Relaxed structures: CrMo3C2N2

One point defect at a time was put into CrMo3C2N2: C vacancy; N-on-C antisite. The perfect cell has 32 atoms. Its lattice was held, and the atoms relaxed.

A neutral C vacancy in CrMo3C2N2 (P-6m2), 32-atom cell, relaxed in PBEsol:
{"group": "P3m1", "cell": {"a": 5.648, "c": 11.039}, "sites": [["C", "1a", 0, 0, 0.6255], ["C", "3d", 0.0011, 0.5005, 0.3729], ["C", "3d", 0.0024, 0.5012, 0.6272], ["Cr", "1c", "2/3", "1/3", 0.0007], ["Cr", "3d", 0.1654, 0.3307, 0.9989], ["Mo", "1c", "2/3", "1/3", 0.2446], ["Mo", "1c", "2/3", "1/3", 0.5003], ["Mo", "1c", "2/3", "1/3", 0.7578], ["Mo", "3d", 0.1659, 0.3318, 0.7567], ["Mo", "3d", 0.1671, 0.3341, 0.5017], ["Mo", "3d", 0.173, 0.346, 0.2408], ["N", "1b", "1/3", "2/3", 0.1153], ["N", "1b", "1/3", "2/3", 0.8904], ["N", "3d", 0.3313, 0.1657, 0.1111], ["N", "3d", 0.3338, 0.1669, 0.8884]]}

A neutral N-on-C antisite in CrMo3C2N2 (P-6m2), 32-atom cell, relaxed in PBEsol:
{"group": "P3m1", "cell": {"a": 5.648, "c": 11.039}, "sites": [["C", "1a", 0, 0, 0.6278], ["C", "3d", 0.0011, 0.5005, 0.6268], ["C", "3d", 0.5002, 0.0005, 0.3724], ["Cr", "1c", "2/3", "1/3", 0.9997], ["Cr", "3d", 0.1665, 0.3331, 0.0004], ["Mo", "1c", "2/3", "1/3", 0.2429], ["Mo", "1c", "2/3", "1/3", 0.4997], ["Mo", "1c", "2/3", "1/3", 0.7561], ["Mo", "3d", 0.1663, 0.3326, 0.4999], ["Mo", "3d", 0.1668, 0.3336, 0.7567], ["Mo", "3d", 0.1681, 0.3362, 0.2433], ["N", "1a", 0, 0, 0.3731], ["N", "1b", "1/3", "2/3", 0.1133], ["N", "1b", "1/3", "2/3", 0.8897], ["N", "3d", 0.3333, 0.1667, 0.1108], ["N", "3d", 0.3334, 0.1667, 0.8889]]}
